Crystal record: Ba6TiSiO10 (I-42m)

Ba6TiSiO10 was modelled from Ba3SiO5 (I4/mcm) by replacing 50% of the Si by Ge in an ordered pattern, then replacing Ge by Ti.

We optimised the atoms and lattice with plane-wave PBEsol in VASP, keeping the symmetry. We then ran r2SCAN (VASP) on the result. For comparison we relaxed it with the machine-learned potential MACE-MPA-0.

Computing times, on virtual CPUs of a shared server
Method | k-points | One run
PBEsol (VASP) | 5×5×5 | 2.7 min on 6 CPUs
r2SCAN (VASP) | 5×5×5 | 7.3 min on 4 CPUs
MACE-MPA-0 | n/a | under 1 s on 1 CPU
One run is the wall time to compute the 18-atom cell from scratch, at fixed geometry with those k-points, plus any analysis of its bands, orbitals and charges, which differs between methods.

data_Ba6TiSiO10
_symmetry_space_group_name_H-M 'I-42m'
_symmetry_Int_Tables_number 121
_cell_length_a 7.281
_cell_length_b 7.281
_cell_length_c 11.557
_cell_angle_alpha 90
_cell_angle_beta 90
_cell_angle_gamma 90
loop_
_atom_site_label
_atom_site_fract_x
_atom_site_fract_y
_atom_site_fract_z
O1 0.1281 0.1281 0.087
O2 0.1398 0.1398 0.4059
O3 0 0.5 0.25
Ti1 0 0 0.5
Si1 0 0 0
Ba1 0.3209 0.3209 0.2498
Ba2 0 0.5 0

Ti has 4 O at 1.80 Å; Si has 4 O at 1.66 Å.

Property | Method and value
Band gap (eV) | PBEsol gives 2.90, r2SCAN gives 3.34
Formation energy (eV/atom) | PBEsol gives −2.958
Volume per atom (Å³) | PBEsol gives 17.02, MACE-MPA-0 gives 18.11
Harmonic-mean electron mass (m_e) | PBEsol gives 1.677

In PBEsol the gap is nearly direct; the valence edge is mainly O p; the conduction edge is mainly Ba d.

At 0 K, MACE-MPA-0 finds it unstable, with imaginary vibration at the zone centre (down to 35i cm⁻¹).